Computed properties of Ti2W2GeSi (P4mm)

This crystal was built from Ti2V2GeSi (P4mm) by replacing V by W.

How was it computed?
The geometry is from r2SCAN (our DFT code, 500 eV cutoff) under symmetry constraints. Values from the hybrid HSE06 (our DFT code) follow a separate relaxation.

Computing times, on virtual CPUs of a shared AMD EPYC server
Method | k-points | One run
r2SCAN (our DFT code) | 10×10×5 | 41 s on 1 CPU
LAK (VASP) | 10×10×5 | not given
OFR2 (VASP) | 10×10×5 | not given
HSE06 (our DFT code) | 8×8×4 | 84 s on 2 CPUs
HISS (our DFT code) | 8×8×4 | 89 s on 2 CPUs
One run is the wall time to compute the 6-atom cell from scratch, at fixed geometry with those k-points, plus any analysis of its bands, orbitals and charges, which differs between methods.

A machine-learned potential finds that this structure, once disturbed, distorts and gains at least 12 meV per atom. The plasma energy is the unscreened one, from the bands' slopes on the Fermi surface, which was sampled on a fine grid of its own, and not on the k-mesh. It is not the plasmon's energy, which is shifted by transitions between bands. Among metals that have been measured, Drude fits to optical data mostly come within 10% of such values for simple and noble metals. They are up to about 40% lower for transition metals and their compounds, and lower still for strongly correlated ones. The mean over directions is a root mean square, and can be far from the value in any one direction: here the values in the basal plane and along c differ by a factor of up to 1.6. Spin-orbit coupling can matter with W: in tests on metals with 5d elements, it lowered the plasma energy by 5% typically and 17% at most. The product ρλ of resistivity and mean free path follows from the Fermi surface alone, which was sampled on a fine grid of its own, and not on the k-mesh. It assumes one mean free path λ for all electrons, and gives neither ρ nor λ by itself. The smaller it is, the less resistivity a thin film's or wire's surfaces add. As a guide to real films it is rough: among metals that have been measured, fits to resistivity against thickness match it for some, and are larger for most, at times tenfold. The mean over directions is a harmonic one, and can be far from the value in any one direction: here the values in the basal plane and along c differ by a factor of up to 1.9. Spin-orbit coupling can matter with W: in tests on W and Pt, it raised ρλ by 10 to 25%. HSE06 tends to make a metal's bands too wide and its moments too large, so a GGA is often nearer to measurement.

What does the calculation predict?
Formation energy (eV/atom): r2SCAN gives −0.373, HSE06 gives −0.371
Volume per atom (Å³): r2SCAN gives 15.85, HSE06 gives 15.72
Drude plasma energy (mean over directions), in eV: r2SCAN gives 4.20
Resistivity times mean free path, ρλ (mean over directions), in 10⁻¹⁶ Ω m²: r2SCAN gives 12.2

It has no band gap in r2SCAN, and the states at the Fermi level are mainly Ti d and W d. It has none in HSE06 or HISS either.

What is known of its stability?
At 0 K, PBEsol in our DFT code finds it unstable against strain.

Where are the atoms?
data_Ti2W2GeSi
_symmetry_space_group_name_H-M 'P4mm'
_symmetry_Int_Tables_number 99
_cell_length_a 3.691
_cell_length_b 3.691
_cell_length_c 6.984
_cell_angle_alpha 90
_cell_angle_beta 90
_cell_angle_gamma 90
loop_
_atom_site_label
_atom_site_fract_x
_atom_site_fract_y
_atom_site_fract_z
Si1 0.5 0.5 0.9184
Ti1 0 0 0.9919
Ti2 0.5 0.5 0.2855
W1 0 0.5 0.6454
Ge1 0 0 0.3603